Relaxed structures: CrCoP

Films of CrCoP with (010) faces were cut to different thicknesses. Each has the bulk's composition, and bare surfaces. The in-plane lattice was held at the bulk's, and all atoms relaxed.

The (010) surface of CrCoP (Pnma), 3.5 Å film, spin-polarized, relaxed in PBEsol:
12
Lattice="6.5614 0 0 0 5.6181 0 0 0 14.7421" pbc="T T F"
P 0.703 1.464 6.316
P 2.578 4.273 6.316
Co 2.883 0.852 6.575
Co 0.397 3.661 6.575
Cr 5.328 0.147 6.728
Cr 4.514 2.956 6.728
Cr 2.047 2.662 8.014
Cr 1.233 5.472 8.014
Co 6.164 1.957 8.167
Co 3.678 4.766 8.167
P 3.983 1.345 8.426
P 5.859 4.154 8.426

The (010) surface of CrCoP (Pnma), 5.2 Å film, spin-polarized, relaxed in PBEsol:
18
Lattice="6.5614 0 0 0 5.6181 0 0 0 16.4842" pbc="T T F"
P 0.828 1.452 6.441
P 2.452 4.261 6.441
Co 2.896 0.775 6.546
Co 0.384 3.584 6.546
Cr 5.441 0.192 6.597
Cr 4.401 3.001 6.597
P 4.024 1.352 8.242
Co 6.137 1.979 8.242
Cr 2.076 2.679 8.242
P 5.818 4.161 8.242
Co 3.705 4.788 8.242
Cr 1.205 5.488 8.242
Cr 5.441 0.192 9.887
Co 2.896 0.775 9.939
Cr 4.401 3.001 9.887
Co 0.384 3.584 9.939
P 0.828 1.452 10.044
P 2.452 4.261 10.044

The (010) surface of CrCoP (Pnma), 7.0 Å film, spin-polarized, relaxed in PBEsol:
24
Lattice="6.5614 0 0 0 5.6181 0 0 0 18.2263" pbc="T T F"
P 0.834 1.481 6.414
P 2.447 4.29 6.414
Cr 5.438 0.213 6.58
Co 2.903 0.797 6.567
Cr 4.404 3.022 6.58
Co 0.378 3.606 6.567
Cr 2.111 2.668 8.216
Cr 1.17 5.477 8.216
P 4.065 1.363 8.264
Co 6.146 1.994 8.251
P 5.777 4.173 8.264
Co 3.696 4.803 8.251
Cr 5.391 0.141 10.01
Co 2.865 0.815 9.975
P 0.784 1.446 9.962
Cr 4.451 2.95 10.01
Co 0.416 3.624 9.975
P 2.497 4.255 9.962
Cr 2.157 2.596 11.647
Cr 1.123 5.405 11.647
Co 6.183 2.012 11.659
Co 3.659 4.821 11.659
P 4.115 1.328 11.813
P 5.727 4.137 11.813
